Relaxed structures: Mg2TiO4

In Mg2TiO4, one Mg atom in 8 (4-fold site) was replaced by Al or Ag. All runs used one cell of 28 atoms, in which the atoms and the lattice relaxed.

Mg2TiO4 (Imma), relaxed in PBE (VASP):
{"group": "Imma", "cell": {"a": 5.985, "b": 6.018, "c": 8.541}, "sites": [["Mg", "4d", 0.25, 0.25, 0.75], ["Mg", "4e", 0, 0.25, 0.1365], ["O", "8h", 0, 0.0147, 0.7269], ["O", "8i", 0.2249, 0.25, 0.5018], ["Ti", "4b", 0, 0, 0.5]]}

Al substituting for Mg (4-fold site) in Mg2TiO4 (Imma), 1 in 8, relaxed in PBE (VASP):
28
Lattice="-5.9897 0 0 0 -5.9418 0 0 0 8.5064" pbc="T T T"
Ti -2.995 -5.908 0.032
O -4.375 -4.456 0.025
O -1.615 -4.456 0.025
Ti -2.995 -3.005 0.032
O -4.497 -1.485 0.055
O -1.493 -1.485 0.055
Al 0 -1.485 1.14
O -2.995 -5.855 1.945
O -2.995 -3.058 1.945
Mg -4.504 -4.456 2.102
Mg -1.486 -4.456 2.102
O 0 -2.96 2.194
O 0 -0.011 2.194
Mg -2.995 -1.485 3.114
O -4.638 -4.456 4.177
O -1.352 -4.456 4.177
Ti 0 -2.96 4.283
O -4.627 -1.485 4.279
O -1.362 -1.485 4.279
Ti 0 -0.011 4.283
Mg -2.995 -4.456 5.389
O 0 -2.897 6.172
O 0 -0.074 6.172
Mg -4.489 -1.485 6.412
Mg -1.501 -1.485 6.412
O -2.995 -2.875 6.596
O -2.995 -0.096 6.596
Mg 0 -4.456 7.383

Ag substituting for Mg (4-fold site) in Mg2TiO4 (Imma), 1 in 8, spin-polarized, relaxed in PBE (VASP):
28
Lattice="-6.0325 0 0 0 -6.0252 0 0 0 8.6941" pbc="T T T"
O -4.373 -4.519 0.01
O -1.66 -4.519 0.01
Ag 0 -1.506 1.196
O -3.016 -5.947 1.937
O -3.016 -3.091 1.937
Mg -4.489 -4.519 2.181
Mg -1.543 -4.519 2.181
O 0 -5.839 2.481
O 0 -3.199 2.481
Mg -3.016 -1.506 3.134
Ti 0 -6.018 4.411
O -4.673 -4.519 4.371
O -1.359 -4.519 4.371
Ti 0 -3.02 4.411
O -4.682 -1.506 4.37
O -1.351 -1.506 4.37
Mg -3.016 -4.519 5.535
O 0 -2.926 6.331
O 0 -0.087 6.331
Mg -4.504 -1.506 6.495
Mg -1.528 -1.506 6.495
O -3.016 -2.942 6.701
O -3.016 -0.071 6.701
Mg 0 -4.519 7.533
O -4.294 -1.506 8.56
O -1.738 -1.506 8.56
Ti -3.016 -6.021 8.659
Ti -3.016 -3.017 8.659
